Relaxed structures: LaPdMnGe2

Films of LaPdMnGe2 with (100) faces were cut to different thicknesses. Each has the bulk's composition, and bare surfaces. The in-plane lattice was held at the bulk's, and all atoms relaxed.

The (100) surface of LaPdMnGe2 (I-4m2), 4.2 Å film, spin-polarized, relaxed in PBEsol:
10
Lattice="10.4025 0 0 0 4.238 0 0 0 15.1191" pbc="T T F"
Ge 1.047 2.119 5.948
Mn 2.367 0 6.225
La 5.608 2.119 6.82
Ge 9.065 2.119 6.845
Pd 7.919 0 7.322
Pd 2.717 2.119 7.797
La 0.407 0 8.299
Ge 3.864 0 8.274
Mn 7.569 2.119 8.894
Ge 6.248 0 9.171

The (100) surface of LaPdMnGe2 (I-4m2), 6.4 Å film, spin-polarized, relaxed in PBEsol:
15
Lattice="10.4025 0 0 0 4.238 0 0 0 17.2382" pbc="T T F"
Ge 1.326 2.119 6.409
Ge 9.09 2.119 6.509
Mn 2.521 0 6.617
La 5.247 2.119 6.601
Pd 7.888 0 6.744
La 0.002 0 8.619
Ge 3.922 0 8.619
Ge 6.38 0 8.619
Pd 2.607 2.119 8.619
Mn 7.762 2.119 8.619
Pd 7.888 0 10.495
Mn 2.521 0 10.621
La 5.247 2.119 10.637
Ge 9.09 2.119 10.729
Ge 1.326 2.119 10.829

The (100) surface of LaPdMnGe2 (I-4m2), 8.5 Å film, spin-polarized, relaxed in PBEsol:
20
Lattice="10.4025 0 0 0 4.238 0 0 0 19.3573" pbc="T T F"
Ge 1.39 2.119 6.36
Ge 9.093 2.119 6.448
Mn 2.581 0 6.689
Pd 7.869 0 6.733
La 5.171 2.119 6.659
La 0 0 8.494
Mn 7.763 2.119 8.55
Pd 2.606 2.119 8.603
Ge 3.922 0 8.743
Ge 6.417 0 8.691
Ge 9.123 2.119 10.614
Ge 1.216 2.119 10.667
Mn 2.561 0 10.808
Pd 7.808 0 10.754
La 5.201 2.119 10.863
Pd 2.668 2.119 12.624
La 10.372 0 12.698
Mn 7.783 2.119 12.668
Ge 3.892 0 12.91
Ge 6.591 0 12.997
